Tetragonal Zr3Pd4Bi2As2 from first principles

Zr3Pd4Bi2As2 was derived from Zr3Pd4Sb4 (I-42m) by replacing Sb by As, then replacing 50% of the As by Bi in an ordered pattern.

Method
We optimised the atoms and lattice with plane-wave r2SCAN in our DFT code, keeping the symmetry. We then ran G0W0@r2SCAN (VASP) on the result. For comparison we relaxed it with PBEsol (our DFT code).

Computing times, on virtual CPUs of a shared AMD EPYC server
Method | k-points | One run
r2SCAN (our DFT code) | 6×6×6 | 1.8 min on 1 CPU
r2SCAN (VASP) | 6×6×6 | not given
PBEsol (our DFT code) | 6×6×6 | 62 s on 1 CPU
TASK (GPAW) | 6×6×6 | not given
r2SCAN+SOC (our DFT code) | 6×6×6 | 2.3 min on 2 CPUs
HISS (our DFT code) | 3×3×3 | 67 s on 2 CPUs
HSE06 (our DFT code) | 3×3×3 | 60 s on 2 CPUs
G0W0@r2SCAN (VASP) | 2×2×2 | not given
evGW@r2SCAN (VASP) | 2×2×2 | not given
One run is the wall time to compute the 11-atom cell from scratch, at fixed geometry with those k-points, plus any analysis of its bands, orbitals and charges, which differs between methods. Semilocal runs correct the energies, forces and stresses of HISS (our DFT code) and HSE06 (our DFT code) for a coarse k-mesh, and a single run's time leaves them out.

The G0W0@r2SCAN gap is rough, as its basis and k-mesh aren't fully converged. Spin-orbit coupling is left out of the properties listed below, though the crystal holds Bi.

Properties
Property | r2SCAN | G0W0@r2SCAN | PBEsol
Band gap (eV) | 0.40 | 0.50 | 0.28
Formation energy (eV/atom) | −0.676 | n/a | −0.603
Volume per atom (Å³) | 22.24 | n/a | 21.73
Bulk modulus (GPa) | n/a | n/a | 110

In r2SCAN the gap is indirect; the conduction edge is mainly Zr d and Pd d. evGW@r2SCAN tends to overestimate gaps. The self-consistent evGW@r2SCAN in the program VASP gives a band gap of 0.51 eV.

Stability
At 0 K, r2SCAN finds no imaginary vibration at the zone centre. Its r2SCAN energy of mixing from Zr3Pd4As4 and Zr3Pd4Bi4 in the I-42m structure is +41 meV/atom.

Structure
data_Zr3Pd4Bi2As2
_symmetry_space_group_name_H-M 'I-42m'
_symmetry_Int_Tables_number 121
_cell_length_a 6.427
_cell_length_b 6.427
_cell_length_c 11.845
_cell_angle_alpha 90
_cell_angle_beta 90
_cell_angle_gamma 90
loop_
_atom_site_label
_atom_site_fract_x
_atom_site_fract_y
_atom_site_fract_z
Zr1 0 0 0
Zr2 0 0.5 0.25
Pd1 0.2611 0.2611 0.3795
As1 0 0.5 0
Bi1 0 0 0.2693